Relaxed structures: Li3N

The crystal structure of Li3N was changed from Pm-3m to Pnma or P6/mmm. The composition was held, and the atoms and the lattice relaxed within each structure's symmetry.

Li3N (Pm-3m), relaxed in HSE06 (VASP):
{"group": "Pm-3m", "cell": {"a": 3.849}, "sites": [["Li", "3c", 0, 0.5, 0.5], ["N", "1b", 0.5, 0.5, 0.5]]}

Li3N (Pm-3m), relaxed in WC (GPAW):
{"group": "Pm-3m", "cell": {"a": 3.899}, "sites": [["Li", "3c", 0, 0.5, 0.5], ["N", "1b", 0.5, 0.5, 0.5]]}

Li3N (Cmcm), relaxed in HSE06 (VASP):
{"group": "Cmcm", "cell": {"a": 3.505, "b": 6.074, "c": 6.247}, "sites": [["Li", "4c", 0, 0.0002, 0.25], ["Li", "8f", 0, 0.333, 0.5781], ["N", "4c", 0, 0.333, 0.25]]}

Li3N (Cmcm), relaxed in PBEsol (VASP):
{"group": "Cmcm", "cell": {"a": 3.524, "b": 6.104, "c": 6.268}, "sites": [["Li", "4c", 0, 0, 0.75], ["Li", "8f", 0, 0.3332, 0.5767], ["N", "4c", 0, 0.3332, 0.25]]}

Li3N (Cmcm), relaxed in r2SCAN (VASP):
{"group": "Cmcm", "cell": {"a": 3.522, "b": 6.106, "c": 6.283}, "sites": [["Li", "4c", 0, 0.0006, 0.25], ["Li", "8f", 0, 0.3323, 0.5773], ["N", "4c", 0, 0.3337, 0.25]]}

Li3N (P6/mmm), relaxed in HSE06 (VASP):
{"group": "P6/mmm", "cell": {"a": 3.597, "c": 3.845}, "sites": [["Li", "1a", 0, 0, 0], ["Li", "2d", "1/3", "2/3", 0.5], ["N", "1b", 0, 0, 0.5]]}

Li3N (P6/mmm), relaxed in r2SCAN (VASP):
{"group": "P6/mmm", "cell": {"a": 3.616, "c": 3.862}, "sites": [["Li", "1a", 0, 0, 0], ["Li", "2d", "1/3", "2/3", 0.5], ["N", "1b", 0, 0, 0.5]]}

Li3N (P6/mmm), relaxed in WC (GPAW):
{"group": "P6/mmm", "cell": {"a": 3.65, "c": 3.894}, "sites": [["Li", "1a", 0, 0, 0], ["Li", "2d", "1/3", "2/3", 0.5], ["N", "1b", 0, 0, 0.5]]}
